Relaxed structures: Cs4TlCl5

Films of Cs4TlCl5 with (110) faces were cut to different thicknesses. Each has the bulk's composition, and bare surfaces. Indices refer to the conventional cell of the ordered crystal (I4). The in-plane lattice was held at the bulk's, and all atoms relaxed.

The (110) surface of Cs4TlCl5 (I4), 7.6 Å film, relaxed in HSE06:
10
Lattice="8.4963 0.0028 0 -2.8897 6.381 0 0 0 18.9875" pbc="T T F"
Cs 5.521 2.519 6.553
Cl 4.196 5.761 6.646
Cl 2.775 1.26 8.025
Cs 1.387 4.477 7.961
Cl -1.547 3.416 9.494
Tl -2.864 6.324 9.494
Cs 4.217 1.914 11.027
Cl 2.829 5.129 10.963
Cl 1.399 0.649 12.342
Cs 0.071 3.895 12.435

The (110) surface of Cs4TlCl5 (I4), 7.6 Å film, relaxed in PBEsol:
10
Lattice="8.3028 0 0 -2.8259 6.2402 0 0 0 18.9875" pbc="T T F"
Cs 5.391 2.457 6.621
Cl 4.121 5.638 6.705
Cs 1.35 4.372 7.982
Cl 2.687 1.215 8.075
Cl -1.519 3.355 9.494
Tl -2.805 6.194 9.494
Cl 2.791 5.022 10.912
Cs 4.127 1.869 11.005
Cl 1.347 0.622 12.283
Cs 0.074 3.809 12.367

The (110) surface of Cs4TlCl5 (I4), 7.6 Å film, relaxed in r2SCAN:
10
Lattice="8.4344 0.0017 0 -2.8694 6.3363 0 0 0 18.9875" pbc="T T F"
Cs 5.484 2.499 6.564
Cl 4.19 5.728 6.658
Cs 1.368 4.428 7.953
Cl 2.735 1.227 8.052
Cl -1.549 3.421 9.494
Tl -2.857 6.308 9.494
Cl 2.839 5.092 10.935
Cs 4.204 1.894 11.034
Cl 1.365 0.631 12.33
Cs 0.069 3.865 12.424

The (110) surface of Cs4TlCl5 (I4), 15.1 Å film, relaxed in HSE06:
20
Lattice="8.4963 0.0028 0 -2.8897 6.381 0 0 0 26.5509" pbc="T T F"
Cs 5.459 2.489 6.406
Cl 4.188 5.754 6.548
Cl 2.738 1.231 7.911
Cs 1.395 4.47 7.969
Tl -2.844 6.31 9.232
Cl 6.886 3.476 9.271
Cl 2.875 5.146 10.935
Cs 4.251 1.926 10.992
Cl 1.384 0.629 12.409
Cs -0.072 3.817 12.465
Cl 5.665 2.568 14.142
Cs 4.231 5.765 14.086
Cs 2.8 1.268 15.559
Cl 1.287 4.427 15.616
Cl -0.103 0.311 17.28
Tl 7.074 3.112 17.319
Cl 4.32 1.948 18.64
Cs 2.772 5.093 18.582
Cl -0.036 3.842 20.003
Cs 1.58 0.732 20.145

The (110) surface of Cs4TlCl5 (I4), 15.1 Å film, relaxed in PBEsol:
20
Lattice="8.3028 0 0 -2.8259 6.2402 0 0 0 26.5509" pbc="T T F"
Cs 5.345 2.439 6.563
Cl 4.115 5.637 6.702
Cl 2.667 1.191 8.045
Cs 1.366 4.365 8.077
Cl 6.723 3.411 9.378
Tl -2.792 6.195 9.361
Cs 4.167 1.88 11.047
Cl 2.845 5.039 10.977
Cl 1.34 0.601 12.4
Cs -0.062 3.728 12.465
Cs 4.129 5.626 14.086
Cl 5.554 2.509 14.151
Cs 2.728 1.228 15.504
Cl 1.225 4.306 15.574
Cl -0.108 0.317 17.172
Tl 6.901 3.064 17.19
Cl 4.236 1.901 18.506
Cs 2.708 4.973 18.474
Cl -0.061 3.746 19.849
Cs 1.531 0.712 19.988

The (110) surface of Cs4TlCl5 (I4), 15.1 Å film, relaxed in r2SCAN:
20
Lattice="8.4344 0.0017 0 -2.8694 6.3363 0 0 0 26.5509" pbc="T T F"
Cs 5.431 2.479 6.446
Cl 4.179 5.727 6.601
Cl 2.71 1.2 7.966
Cs 1.383 4.42 7.993
Cl 6.812 3.491 9.319
Tl -2.845 6.307 9.309
Cl 2.891 5.108 10.947
Cs 4.241 1.902 11.014
Cl 1.363 0.602 12.384
Cs -0.058 3.779 12.445
Cs 4.198 5.706 14.106
Cl 5.648 2.542 14.167
Cs 2.772 1.237 15.537
Cl 1.254 4.366 15.604
Cl -0.118 0.353 17.232
Tl 7.006 3.132 17.242
Cl 4.31 1.925 18.585
Cs 2.766 5.046 18.557
Cl -0.062 3.807 19.95
Cs 1.554 0.723 20.105

The (110) surface of Cs4TlCl5 (I4), 22.7 Å film, relaxed in HSE06:
30
Lattice="8.4963 0.0028 0 -2.8897 6.381 0 0 0 34.1143" pbc="T T F"
Cs 5.478 2.495 6.348
Cl 4.205 5.76 6.485
Cl 2.757 1.238 7.85
Cs 1.404 4.472 7.886
Cl 6.9 3.478 9.213
Tl -2.828 6.316 9.174
Cl 2.882 5.147 10.844
Cs 4.261 1.928 10.93
Cl 1.4 0.629 12.345
Cs -0.053 3.819 12.389
Cs 4.212 5.752 13.989
Cl 5.689 2.575 14.096
Cs 2.802 1.269 15.529
Cl 1.264 4.415 15.539
Cl -0.17 0.375 17.057
Tl -1.41 3.113 17.057
Cl 4.344 1.965 18.576
Cs 2.805 5.115 18.585
Cl -0.081 3.807 20.018
Cs 1.395 0.631 20.125
Cs 5.662 2.562 21.725
Cl 4.21 5.746 21.769
Cs 1.347 4.453 23.184
Cl 2.727 1.232 23.27
Cl -1.559 3.492 24.902
Tl 5.615 6.295 24.94
Cs 4.21 1.898 26.228
Cl 2.858 5.128 26.264
Cl 1.393 0.642 27.629
Cs 0.118 3.913 27.766

The (110) surface of Cs4TlCl5 (I4), 22.7 Å film, relaxed in PBEsol:
30
Lattice="8.3028 0 0 -2.8259 6.2402 0 0 0 34.1143" pbc="T T F"
Cs 5.421 2.464 6.557
Cl 4.194 5.664 6.693
Cl 2.735 1.216 8.029
Cs 1.425 4.386 8.037
Cl -1.514 3.426 9.377
Tl -2.724 6.216 9.36
Cl 2.884 5.055 10.939
Cs 4.21 1.897 11.039
Cl 1.385 0.617 12.407
Cs -0.014 3.746 12.461
Cs 4.126 5.627 14.054
Cl 5.589 2.529 14.169
Cs 2.74 1.242 15.551
Cl 1.225 4.314 15.576
Cl -0.175 0.386 17.057
Tl -1.396 3.082 17.057
Cl 4.253 1.925 18.538
Cs 2.736 5 18.563
Cl -0.111 3.707 19.945
Cs 1.352 0.611 20.06
Cs 5.497 2.482 21.653
Cl 4.1 5.607 21.707
Cs 1.274 4.327 23.075
Cl 2.601 1.167 23.175
Cl 6.727 3.397 24.737
Tl 5.428 6.147 24.754
Cs 4.066 1.823 26.077
Cl 2.759 4.987 26.086
Cl 1.279 0.584 27.421
Cs 0.049 3.791 27.558

The (110) surface of Cs4TlCl5 (I4), 22.7 Å film, relaxed in r2SCAN:
30
Lattice="8.4344 0.0017 0 -2.8694 6.3363 0 0 0 34.1143" pbc="T T F"
Cs 5.457 2.487 6.389
Cl 4.21 5.737 6.543
Cl 2.732 1.209 7.901
Cs 1.395 4.425 7.905
Cl 6.835 3.492 9.264
Tl -2.822 6.311 9.254
Cl 2.898 5.109 10.853
Cs 4.251 1.905 10.956
Cl 1.384 0.599 12.342
Cs -0.036 3.777 12.386
Cs 4.176 5.696 14.017
Cl 5.663 2.551 14.127
Cs 2.778 1.239 15.53
Cl 1.244 4.362 15.551
Cl -0.201 0.444 17.057
Tl -1.428 3.154 17.057
Cl 4.335 1.944 18.563
Cs 2.801 5.068 18.584
Cl -0.088 3.764 19.987
Cs 1.399 0.621 20.097
Cs 5.62 2.521 21.728
Cl 4.201 5.693 21.772
Cs 1.329 4.399 23.159
Cl 2.683 1.194 23.261
Cl -1.568 3.505 24.851
Tl 5.552 6.286 24.86
Cs 4.189 1.872 26.21
Cl 2.854 5.082 26.213
Cl 1.345 0.622 27.571
Cs 0.096 3.877 27.725
